Relaxed structures: TaSe2

A uniaxial stress strained TaSe2 along [11-20]. Positive strain is tensile. The atoms and the rest of the lattice relaxed, so that the only stress is the imposed one.

TaSe2 (R-3m), relaxed in LDA (SIESTA):
{"group": "R-3m", "cell": {"a": 3.412, "c": 18.901}, "sites": [["Se", "6c", 0, 0, 0.2448], ["Ta", "3a", 0, 0, 0]]}

TaSe2 (R-3m), -0.75% uniaxial strain along [11-20], relaxed in r2SCAN+D3(BJ) (our DFT code):
{"group": "C2/m", "cell": {"a": 6.034, "b": 3.453, "c": 6.724, "beta": 107.4}, "sites": [["Se", "4i", 0.2472, 0, 0.7444], ["Ta", "2a", 0, 0, 0]]}

TaSe2 (R-3m), -0.75% uniaxial strain along [11-20], relaxed in rVV10 (our DFT code):
{"group": "C2/m", "cell": {"a": 6.11, "b": 3.497, "c": 6.789, "beta": 107.44}, "sites": [["Se", "4i", 0.2462, 0, 0.7411], ["Ta", "2a", 0, 0, 0]]}

TaSe2 (R-3m), -0.75% uniaxial strain along [11-20], relaxed in HSE06+D3(BJ) (our DFT code):
{"group": "C2/m", "cell": {"a": 5.898, "b": 3.377, "c": 6.499, "beta": 107.52}, "sites": [["Se", "4i", 0.2435, 0, 0.732], ["Ta", "2a", 0, 0, 0]]}

TaSe2 (R-3m), -1.5% uniaxial strain along [11-20], relaxed in r2SCAN+D3(BJ) (our DFT code):
{"group": "C2/m", "cell": {"a": 6.042, "b": 3.427, "c": 6.732, "beta": 107.39}, "sites": [["Se", "4i", 0.2462, 0, 0.744], ["Ta", "2a", 0, 0, 0]]}

TaSe2 (R-3m), -1.5% uniaxial strain along [11-20], relaxed in rVV10 (our DFT code):
{"group": "C2/m", "cell": {"a": 6.117, "b": 3.471, "c": 6.801, "beta": 107.42}, "sites": [["Se", "4i", 0.2452, 0, 0.7408], ["Ta", "2a", 0, 0, 0]]}

TaSe2 (R-3m), -1.5% uniaxial strain along [11-20], relaxed in HSE06+D3(BJ) (our DFT code):
{"group": "C2/m", "cell": {"a": 5.903, "b": 3.351, "c": 6.505, "beta": 107.44}, "sites": [["Se", "4i", 0.2428, 0, 0.7315], ["Ta", "2a", 0, 0, 0]]}

TaSe2 (R-3m), -2.25% uniaxial strain along [11-20], relaxed in r2SCAN+D3(BJ) (our DFT code):
{"group": "C2/m", "cell": {"a": 6.05, "b": 3.401, "c": 6.739, "beta": 107.36}, "sites": [["Se", "4i", 0.2453, 0, 0.7436], ["Ta", "2a", 0, 0, 0]]}

TaSe2 (R-3m), -2.25% uniaxial strain along [11-20], relaxed in rVV10 (our DFT code):
{"group": "C2/m", "cell": {"a": 6.124, "b": 3.444, "c": 6.812, "beta": 107.4}, "sites": [["Se", "4i", 0.2442, 0, 0.7404], ["Ta", "2a", 0, 0, 0]]}

TaSe2 (R-3m), -2.25% uniaxial strain along [11-20], relaxed in HSE06+D3(BJ) (our DFT code):
{"group": "C2/m", "cell": {"a": 5.907, "b": 3.326, "c": 6.514, "beta": 107.41}, "sites": [["Se", "4i", 0.2418, 0, 0.731], ["Ta", "2a", 0, 0, 0]]}

TaSe2 (R-3m), -2.25% uniaxial strain along [11-20], relaxed in LDA (SIESTA):
{"group": "C2/m", "cell": {"a": 5.932, "b": 3.336, "c": 6.622, "beta": 107.17}, "sites": [["Se", "4i", 0.2425, 0, 0.7333], ["Ta", "2a", 0, 0, 0]]}

TaSe2 (R-3m), -2.25% uniaxial strain along [11-20], other dimensions held, relaxed in r2SCAN+D3(BJ) (our DFT code):
{"group": "C2/m", "cell": {"a": 6.026, "b": 3.401, "c": 6.714, "beta": 107.41}, "sites": [["Se", "4i", 0.245, 0, 0.7422], ["Ta", "2a", 0, 0, 0]]}

TaSe2 (R-3m), -2.25% uniaxial strain along [11-20], other dimensions held, relaxed in rVV10 (our DFT code):
{"group": "C2/m", "cell": {"a": 6.103, "b": 3.444, "c": 6.779, "beta": 107.46}, "sites": [["Se", "4i", 0.2438, 0, 0.7389], ["Ta", "2a", 0, 0, 0]]}
